Relaxed structures: LiZnAs

In LiZnAs, every Li atom was replaced by K, Cu, Ag or In. Each began in the structure of LiZnAs, and the atoms and the lattice relaxed within its symmetry.

KZnAs (F-43m), unstable to distortion according to a learned potential, relaxed in PBEsol (VASP):
{"group": "F-43m", "cell": {"a": 6.71}, "sites": [["As", "4a", 0, 0, 0], ["K", "4d", 0.25, 0.25, 0.75], ["Zn", "4c", 0.25, 0.25, 0.25]]}

AgZnAs (F-43m), unstable to distortion according to a learned potential, relaxed in PBEsol (VASP):
{"group": "F-43m", "cell": {"a": 6.104}, "sites": [["Ag", "4d", 0.25, 0.25, 0.75], ["As", "4a", 0, 0, 0], ["Zn", "4c", 0.25, 0.25, 0.25]]}

InZnAs (F-43m), held on the lattice of LiZnAs, relaxed in PBEsol (VASP):
{"group": "F-43m", "cell": {"a": 5.882}, "sites": [["As", "4a", 0, 0, 0], ["In", "4d", 0.25, 0.25, 0.75], ["Zn", "4c", 0.25, 0.25, 0.25]]}
